Relaxed structures: ScGa3Al2N6

In ScGa3Al2N6, one Ga atom in 9 (site 1 of 3) was replaced by Ge or In. All runs used one cell of 36 atoms, in which the atoms and the lattice relaxed.

ScGa3Al2N6 (P3m1), relaxed in LDA (VASP):
{"group": "P3m1", "cell": {"a": 3.179, "c": 15.441}, "sites": [["Al", "1a", 0, 0, 0.1672], ["Al", "1b", "1/3", "2/3", 0.0091], ["Ga", "1a", 0, 0, 0.4952], ["Ga", "1b", "1/3", "2/3", 0.3292], ["Ga", "1b", "1/3", "2/3", 0.6608], ["N", "1a", 0, 0, 0.045], ["N", "1a", 0, 0, 0.369], ["N", "1a", 0, 0, 0.7011], ["N", "1b", "1/3", "2/3", 0.2028], ["N", "1b", "1/3", "2/3", 0.5346], ["N", "1b", "1/3", "2/3", 0.8881], ["Sc", "1a", 0, 0, 0.8379]]}

Ge substituting for Ga (site 1 of 3) in ScGa3Al2N6 (P3m1), 1 in 9, spin-polarized, relaxed in LDA (VASP):
{"group": "P31m", "cell": {"a": 5.491, "c": 15.595}, "sites": [["Al", "1a", 0, 0, 0.9902], ["Al", "2b", "1/3", "2/3", 0.9904], ["Al", "3c", 0, 0.3334, 0.8327], ["Ga", "1a", 0, 0, 0.6719], ["Ga", "2b", "1/3", "2/3", 0.3411], ["Ga", "2b", "1/3", "2/3", 0.6716], ["Ga", "3c", 0, 0.3358, 0.5068], ["Ge", "1a", 0, 0, 0.3419], ["N", "1a", 0, 0, 0.1093], ["N", "1a", 0, 0, 0.4644], ["N", "1a", 0, 0, 0.796], ["N", "2b", "1/3", "2/3", 0.1095], ["N", "2b", "1/3", "2/3", 0.4661], ["N", "2b", "1/3", "2/3", 0.7958], ["N", "3c", 0, 0.3228, 0.3026], ["N", "3c", 0, 0.3328, 0.6306], ["N", "3c", 0, 0.3334, 0.9531], ["Sc", "3c", 0, 0.333, 0.16]]}

In substituting for Ga (site 1 of 3) in ScGa3Al2N6 (P3m1), 1 in 9, relaxed in LDA (VASP):
{"group": "P31m", "cell": {"a": 5.543, "c": 15.515}, "sites": [["Al", "1a", 0, 0, 0.9911], ["Al", "2b", "1/3", "2/3", 0.9893], ["Al", "3c", 0, 0.3324, 0.833], ["Ga", "1a", 0, 0, 0.6713], ["Ga", "2b", "1/3", "2/3", 0.3397], ["Ga", "2b", "1/3", "2/3", 0.6729], ["Ga", "3c", 0, 0.336, 0.5077], ["In", "1a", 0, 0, 0.3362], ["N", "1a", 0, 0, 0.1121], ["N", "1a", 0, 0, 0.4736], ["N", "1a", 0, 0, 0.7972], ["N", "2b", "1/3", "2/3", 0.1092], ["N", "2b", "1/3", "2/3", 0.4665], ["N", "2b", "1/3", "2/3", 0.7984], ["N", "3c", 0, 0.3323, 0.9546], ["N", "3c", 0, 0.335, 0.6332], ["N", "3c", 0, 0.3619, 0.2945], ["Sc", "3c", 0, 0.3368, 0.1591]]}
